Relaxed structures: HfWO4

Films of HfWO4 with (010) faces were cut to different thicknesses. Each has the bulk's composition, and bare surfaces. Indices refer to the conventional cell of the ordered crystal (Pmmm). On the tetragonal axes of the simpler crystal in which W and Hf aren't told apart, (010) is of the type {110}. The in-plane lattice was held at the bulk's, and all atoms relaxed.

HfWO4 (Pmmm), relaxed in WC (SIESTA):
{"group": "Pmmm", "cell": {"a": 3.043, "b": 6.829, "c": 6.843}, "sites": [["Hf", "1b", 0.5, 0, 0], ["Hf", "1e", 0, 0.5, 0], ["O", "2m", 0, 0.1986, 0], ["O", "2n", 0, 0.2916, 0.5], ["O", "2s", 0.5, 0, 0.3026], ["O", "2t", 0.5, 0.5, 0.2042], ["W", "1c", 0, 0, 0.5], ["W", "1h", 0.5, 0.5, 0.5]]}

The (010) surface of HfWO4 (Pmmm), 3.4 Å film, relaxed in PBEsol (Quantum ESPRESSO):
6
Lattice="3.0252 0 0 0 6.8354 0 0 0 15.8598" pbc="T T F"
O 0 3.418 6.716
Hf 0 0 7.93
O 1.513 1.357 7.93
W 1.513 3.418 7.93
O 1.513 5.478 7.93
O 0 3.418 9.144

The (010) surface of HfWO4 (Pmmm), 3.4 Å film, relaxed in WC (SIESTA):
6
Lattice="3.0426 0 0 0 6.8424 0 0 0 15.8598" pbc="T T F"
O 0 3.421 6.707
Hf 0 0 7.93
O 1.521 1.356 7.93
W 1.521 3.421 7.93
O 1.521 5.486 7.93
O 0 3.421 9.153

The (010) surface of HfWO4 (Pmmm), 10.3 Å film, relaxed in PBEsol (Quantum ESPRESSO):
18
Lattice="3.0252 0 0 0 6.8354 0 0 0 22.6954" pbc="T T F"
O 0 3.418 6.731
O 1.513 1.337 7.751
O 1.513 5.498 7.751
W 1.513 3.418 7.854
Hf 0 0 8.034
O 0 3.418 9.347
O 0 0 9.963
Hf 1.513 0 11.348
O 1.513 2.029 11.348
W 0 3.418 11.348
O 1.513 4.807 11.348
O 0 0 12.732
O 0 3.418 13.348
Hf 0 0 14.662
W 1.513 3.418 14.842
O 1.513 1.337 14.944
O 1.513 5.498 14.944
O 0 3.418 15.965

The (010) surface of HfWO4 (Pmmm), 10.3 Å film, relaxed in WC (SIESTA):
18
Lattice="3.0426 0 0 0 6.8424 0 0 0 22.6954" pbc="T T F"
O 0 3.421 6.712
O 1.521 1.338 7.753
O 1.521 5.505 7.753
W 1.521 3.421 7.854
Hf 0 0 8.029
O 0 3.421 9.338
O 0 0 9.968
Hf 1.521 0 11.348
O 1.521 2.033 11.348
W 0 3.421 11.348
O 1.521 4.809 11.348
O 0 0 12.728
O 0 3.421 13.358
Hf 0 0 14.666
W 1.521 3.421 14.841
O 1.521 1.338 14.942
O 1.521 5.505 14.942
O 0 3.421 15.984

The (010) surface of HfWO4 (Pmmm), 17.1 Å film, relaxed in PBEsol (Quantum ESPRESSO):
30
Lattice="3.0252 0 0 0 6.8354 0 0 0 29.531" pbc="T T F"
O 0 3.418 6.701
O 1.513 1.334 7.767
W 1.513 3.418 7.841
O 1.513 5.501 7.767
Hf 0 0 8.065
O 0 3.418 9.316
O 0 0 9.989
O 1.513 2.041 11.322
W 0 3.418 11.315
O 1.513 4.794 11.322
Hf 1.513 0 11.405
O 0 0 12.713
O 0 3.418 13.323
Hf 0 0 14.765
O 1.513 1.394 14.765
W 1.513 3.418 14.765
O 1.513 5.441 14.765
O 0 3.418 16.208
O 0 0 16.818
Hf 1.513 0 18.126
O 1.513 2.041 18.209
W 0 3.418 18.216
O 1.513 4.794 18.209
O 0 0 19.542
O 0 3.418 20.215
Hf 0 0 21.466
W 1.513 3.418 21.69
O 1.513 1.334 21.764
O 1.513 5.501 21.764
O 0 3.418 22.83

The (010) surface of HfWO4 (Pmmm), 17.1 Å film, relaxed in WC (SIESTA):
30
Lattice="3.0426 0 0 0 6.8424 0 0 0 29.531" pbc="T T F"
O 0 3.421 6.687
O 1.521 1.334 7.759
W 1.521 3.421 7.833
O 1.521 5.508 7.759
Hf 0 0 8.057
O 0 3.421 9.309
O 0 0 9.99
O 1.521 2.046 11.317
W 0 3.421 11.313
O 1.521 4.797 11.317
Hf 1.521 0 11.402
O 0 0 12.71
O 0 3.421 13.326
Hf 0 0 14.765
O 1.521 1.391 14.765
W 1.521 3.421 14.765
O 1.521 5.451 14.765
O 0 3.421 16.205
O 0 0 16.821
Hf 1.521 0 18.129
O 1.521 2.046 18.214
W 0 3.421 18.218
O 1.521 4.797 18.214
O 0 0 19.54
O 0 3.421 20.222
Hf 0 0 21.474
W 1.521 3.421 21.698
O 1.521 1.334 21.772
O 1.521 5.508 21.772
O 0 3.421 22.844
